Relaxed structures: TaS2

The amount of Zn in TaS2 was varied, by putting it in place of one Ta atom in cells of 24 and 12 atoms. In each cell the atoms and the lattice relaxed.

Zn substituting for Ta in TaS2 (R-3m), 12.5% Zn, relaxed in r2SCAN+D3(BJ):
{"group": "R3m", "cell": {"a": 6.809, "c": 35.516}, "sites": [["S", "3a", 0, 0, 0.1265], ["S", "3a", 0, 0, 0.291], ["S", "3a", 0, 0, 0.7087], ["S", "3a", 0, 0, 0.8734], ["S", "9b", 0.004, 0.502, 0.8748], ["S", "9b", 0.1667, 0.3333, 0.4598], ["S", "9b", 0.1667, 0.3334, 0.0421], ["S", "9b", 0.1697, 0.3394, 0.6233], ["Ta", "3a", 0, 0, 0.4178], ["Ta", "9b", 0.1668, 0.3335, 0.9155], ["Ta", "9b", 0.1668, 0.3337, 0.7509], ["Zn", "3a", 0, 0, 0.5833]]}

Zn substituting for Ta in TaS2 (R-3m), 12.5% Zn, relaxed in rVV10:
{"group": "R3m", "cell": {"a": 6.903, "c": 35.617}, "sites": [["S", "3a", 0, 0, 0.2082], ["S", "3a", 0, 0, 0.3728], ["S", "3a", 0, 0, 0.627], ["S", "3a", 0, 0, 0.7913], ["S", "9b", 0.004, 0.502, 0.3743], ["S", "9b", 0.1667, 0.3334, 0.9603], ["S", "9b", 0.1667, 0.3334, 0.5416], ["S", "9b", 0.1708, 0.3417, 0.1238], ["Ta", "3a", 0, 0, 0.9178], ["Ta", "9b", 0.1669, 0.3338, 0.2509], ["Ta", "9b", 0.167, 0.3339, 0.4153], ["Zn", "3a", 0, 0, 0.0844]]}

Zn substituting for Ta in TaS2 (R-3m), 12.5% Zn, relaxed in HSE06+D3(BJ):
{"group": "R3m", "cell": {"a": 6.701, "c": 34.293}, "sites": [["S", "3a", 0, 0, 0.1286], ["S", "3a", 0, 0, 0.293], ["S", "3a", 0, 0, 0.7074], ["S", "3a", 0, 0, 0.8714], ["S", "9b", 0, 0.5, 0.293], ["S", "9b", 0.006, 0.503, 0.7083], ["S", "9b", 0.1667, 0.3334, 0.2047], ["S", "9b", 0.1685, 0.337, 0.4607], ["Ta", "3a", 0, 0, 0.582], ["Ta", "9b", 0.0002, 0.5001, 0.418], ["Ta", "9b", 0.0005, 0.5002, 0.5822], ["Zn", "3a", 0, 0, 0.4168]]}

Zn substituting for Ta in TaS2 (R-3m), 25% Zn, relaxed in r2SCAN+D3(BJ):
12
Lattice="3.3477 0 0 1.6738 -2.8992 0 -1.6738 0.9664 -23.6976" pbc="T T T"
S 0 0 -22.28
Ta 3.348 -1.933 -20.756
S 1.674 -0.966 -19.231
S 3.348 -1.933 -16.203
Ta 1.674 -0.966 -14.669
S 0 0 -13.153
S 3.348 -1.933 -10.419
Zn 1.674 -0.966 -8.943
S 0 0 -7.479
S 1.674 -0.966 -4.54
Ta 0 0 -3.02
S 3.348 -1.933 -1.491

Zn substituting for Ta in TaS2 (R-3m), 25% Zn, relaxed in rVV10:
12
Lattice="3.3944 0 0 1.6972 -2.9396 0 -1.6972 0.9799 -23.8867" pbc="T T T"
S 0 0 -22.471
Ta 3.394 -1.96 -20.927
S 1.697 -0.98 -19.379
S 3.394 -1.96 -16.367
Ta 1.697 -0.98 -14.812
S 0 0 -13.273
S 3.394 -1.96 -10.523
Zn 1.697 -0.98 -9.005
S 0 0 -7.501
S 1.697 -0.98 -4.565
Ta 0 0 -3.023
S 3.394 -1.96 -1.473

Zn substituting for Ta in TaS2 (R-3m), 25% Zn, relaxed in HSE06+D3(BJ):
12
Lattice="3.2888 0 0 1.6444 -2.8482 0 -1.6444 0.9494 -23.0189" pbc="T T T"
S 0 0 -21.709
Ta 3.289 -1.899 -20.172
S 1.644 -0.949 -18.632
S 3.289 -1.899 -15.838
Ta 1.644 -0.949 -14.288
S 0 0 -12.757
S 3.289 -1.899 -10.207
Zn 1.644 -0.949 -8.692
S 0 0 -7.182
S 1.644 -0.949 -4.417
Ta 0 0 -2.882
S 3.289 -1.899 -1.339
